Computed properties of ZrTiCo2Si2 (Pmn21)

ZrTiCo2Si2 was modelled from ZrTiRu2Si2 (Pmn21; itself made from TiRuSi by substitution) by replacing Ru by Co.

Structure relaxed by PBEsol in the program Quantum ESPRESSO. Relaxed separately: the machine-learned potential PET-OMat-S.

Computing times, on virtual CPUs of a shared server
Method | k-points | One run
PBEsol (Quantum ESPRESSO) | 7×5×4 | 2.3 min on 8 CPUs
r2SCAN (VASP) | 7×5×4 | not given
PET-OMat-S | n/a | under 1 s on 1 CPU
One run is the wall time to compute the 12-atom cell from scratch, at fixed geometry with those k-points, plus any analysis of its bands, orbitals and charges, which differs between methods.

The density of states is a broadened average over interpolated bands, and can be 20% or more from the value at the Fermi level itself. The properties listed below are for a state with no moment on Co.

Property | Method and value
Formation energy (eV/atom) | PBEsol gives −0.878, PET-OMat-S gives −0.827
Volume per atom (Å³) | PBEsol gives 13.53, PET-OMat-S gives 13.99
Bulk modulus (GPa) | PET-OMat-S gives 168
Density of states within 0.4 eV of E_F (states/eV per atom) | PBEsol gives 0.75

It has no band gap in PBEsol, and the states at the Fermi level are mainly Co d and Ti d.

At 0 K, PET-OMat-S finds no imaginary vibration in a supercell of 24 atoms.

The crystal is orthorhombic (Pmn21). Its primitive cell in POSCAR format:
ZrTiCo2Si2
1.0
3.7521 0 0
0 6.2511 0
0 0 6.9241
Si Ti Zr Co
4 2 2 4
Direct
0 0.5368 0.6095
0.5 0.9782 0.3889
0 0.0218 0.8889
0.5 0.4632 0.1095
0.5 0.7395 0.8067
0 0.2605 0.3067
0 0.7578 0.1914
0.5 0.2422 0.6914
0 0.8966 0.5686
0.5 0.6079 0.4349
0 0.3921 0.9349
0.5 0.1034 0.0686